Magnetic moments of Rb2Cr2Al2O7 (P-3m1)

The starting structure is that of K2Sb2Al2O7 (P-3m1), with Sb replaced by Cr, and K replaced by Rb.

VASP relaxed the atoms and the lattice in PBE+U, with PBE PAW potentials (O, Al, Cr_pv, Rb_sv), a 520 eV cutoff, Gaussian smearing of 0.05 eV, U = 3.7 eV on Cr d and 5×5×3 k-points along the computed cell's own vectors. r2SCAN was run once at that geometry, with no U, from the same starting spins. Its potential for Cr has the 3p shell in the core. The spins are collinear and spin–orbit coupling is left out, so no moment has an orbital part. An atom's moment is the part within a sphere round it, so the atoms' moments needn't add up to the cell's. In a test, such moments on V to Ni lay typically 0.2 to 0.4 μB from measured ordered moments. In a test, a search of spin orders like the one below ended with antiparallel spins for three in four known antiferromagnets, and with parallel ones for seven in eight ferromagnets.

Computing times, on virtual CPUs of a shared Intel Xeon server
Method | k-points | Work | Runs | Total CPU time
PBE+U (VASP) | 5×5×3 | 1 cell of 13 atoms, relaxed | 8 | 75 min
r2SCAN (VASP) | 5×5×3 | 1 cell of 13 atoms, fixed geometry | 1 | 16 min
A total includes any relaxation, mostly from another method's geometry, and further runs for band edges, spin states, other properties or references, whose cells and meshes can differ.

A machine-learned potential finds that the relaxed structure, once disturbed, distorts and gains about 52 meV per atom or more. The PBE+U formation energy is against the pure elements, each relaxed by the same method but with no U on Cr. It includes the fitted corrections of Wang et al. (2021) that the Materials Project uses: −0.687 eV for each O and −1.999 eV for each Cr. In a test on known compounds, such values lay typically 0.05 eV per atom from measured enthalpies, and over 0.18 in one case of ten. It doesn't show whether the crystal is stable against other compounds.

Net spin moment of the 13-atom cell: PBE+U gives 0.00 μB, r2SCAN gives 0.00 μB
Formation energy: PBE+U gives −2.405 eV/atom
Volume: PBE+U gives 21.01 Å³ per atom

In PBE+U the state given has antiparallel spins that cancel, and a gap at the computed k-points. Its spins started with sizes of 4 μB on Cr. The crystal was first relaxed from a start with parallel spins, and two other patterns of signs were then tried at that geometry. The lower lay 2 meV per atom of Cr below the first state, so it was relaxed in its turn and is the one given. The first had parallel spins, with a net moment of 6.00 μB for this cell. So small a difference leaves the true order open. The relaxation kept the symmetry of the atoms and their starting spins. Any distortions of under 0.02 Å were then averaged out.

The crystal is trigonal (P-3m1). Its 13-atom cell in JSON:
{"lattice_angstrom": [[5.8937, 0.0, 0.0], [-2.9468, 5.1041, 0.0], [0.0, 0.0, 9.0787]], "species": ["O", "O", "O", "O", "O", "O", "O", "Al", "Al", "Cr", "Cr", "Rb", "Rb"], "fractional": [[0.8398, 0.6796, 0.2687], [0.1602, 0.3204, 0.7313], [0.1602, 0.8398, 0.7313], [0.3204, 0.1602, 0.2687], [0.0, 0.0, 0.0], [0.8398, 0.1602, 0.2687], [0.6796, 0.8398, 0.7313], [0.0, 0.0, 0.1888], [0.0, 0.0, 0.8112], [0.3333, 0.6667, 0.7707], [0.6667, 0.3333, 0.2293], [0.3333, 0.6667, 0.37], [0.6667, 0.3333, 0.63]]}

Spin moments in μB, in the same order of atoms:
PBE+U: 0.04 −0.04 −0.04 0.04 0.00 0.04 −0.04 0.00 0.00 2.91 −2.91 0.00 0.00
r2SCAN: 0.03 −0.03 −0.03 0.03 0.00 0.03 −0.03 0.00 0.00 2.79 −2.79 0.00 0.00